Computed properties of NiAu2Zn (P4mm)

The starting structure is a calculated one from the Alexandria database (agm003171264). Relaxed with PBEsol (GPAW) in place of PBEsol (our DFT code), this cell has proportions that differ by 3%, so its geometry is uncertain.

Method
Structure relaxed by r2SCAN in our DFT code. Relaxed separately: PBEsol (our DFT code).

Computing times, on virtual CPUs of a shared AMD EPYC server
Method | k-points | One run
r2SCAN (our DFT code) | 14×14×6 | 59 s on 1 CPU
PBEsol (our DFT code) | 14×14×6 | 30 s on 1 CPU
r2SCAN+rVV10 (VASP) | 14×14×6 | not given
r2SCAN-L (VASP) | 14×14×6 | not given
HSE06 (our DFT code) | 11×11×5 | 52 s on 4 CPUs
One run is the wall time to compute the 4-atom cell from scratch, at fixed geometry with those k-points, plus any analysis of its bands, orbitals and charges, which differs between methods.

The properties listed below are for a state with no moment on Ni. The plasma energy is the unscreened one, from the bands' slopes on the Fermi surface, which was sampled on a fine grid of its own, and not on the k-mesh. It is not the plasmon's energy, which is shifted by transitions between bands. Among metals that have been measured, Drude fits to optical data mostly come within 10% of such values for simple and noble metals. They are up to about 40% lower for transition metals and their compounds, and lower still for strongly correlated ones. The mean over directions is a root mean square. Spin-orbit coupling can matter with Au: in tests on metals with 5d elements, it lowered the plasma energy by 5% typically and 17% at most. The product ρλ of resistivity and mean free path follows from the Fermi surface alone, which was sampled on a fine grid of its own, and not on the k-mesh. It assumes one mean free path λ for all electrons, and gives neither ρ nor λ by itself. The smaller it is, the less resistivity a thin film's or wire's surfaces add. As a guide to real films it is rough: among metals that have been measured, fits to resistivity against thickness match it for some, and are larger for most, at times tenfold. The mean over directions is a harmonic one. Spin-orbit coupling can matter with Au: in tests on W and Pt, it raised ρλ by 10 to 25%.

Structure
The crystal is tetragonal (P4mm). Its primitive cell in POSCAR format:
NiAu2Zn
1.0
2.9095 0 0
0 2.9095 0
0 0 6.9179
Ni Zn Au
1 1 2
Direct
0 0 0.0017
0.5 0.5 0.1959
0 0 0.4522
0.5 0.5 0.7581

Stability
At 0 K, PBEsol finds an imaginary vibration in a supercell of 200 atoms, which may only come from too few k-points.

Properties
Property | r2SCAN | PBEsol
Formation energy (eV/atom) | −0.091 | −0.110
Volume per atom (Å³) | 14.64 | 14.34
Drude plasma energy (mean over directions), in eV | 6.48 | 6.41
Resistivity times mean free path, ρλ (mean over directions), in 10⁻¹⁶ Ω m² | 9.2 | 9.0

It has no band gap in r2SCAN. It has none in HSE06 either.